Relaxed structures: Sn3Zn2SeTe4

In Sn3Zn2SeTe4, every Zn atom was replaced by Mg or Cd. Each began in the structure of Sn3Zn2SeTe4, and the atoms and the lattice relaxed within its symmetry.

Sn3Cd2SeTe4 (R3m), held on the lattice of Sn3Zn2SeTe4, relaxed in PBEsol (VASP):
{"group": "R3m", "cell": {"a": 4.214, "c": 51.749}, "sites": [["Cd", "3a", 0, 0, 0.5003], ["Cd", "3a", 0, 0, 0.8978], ["Se", "3a", 0, 0, 0.4014], ["Sn", "3a", 0, 0, 0.0992], ["Sn", "3a", 0, 0, 0.299], ["Sn", "3a", 0, 0, 0.7038], ["Te", "3a", 0, 0, 0.0013], ["Te", "3a", 0, 0, 0.1991], ["Te", "3a", 0, 0, 0.5968], ["Te", "3a", 0, 0, 0.8013]]}
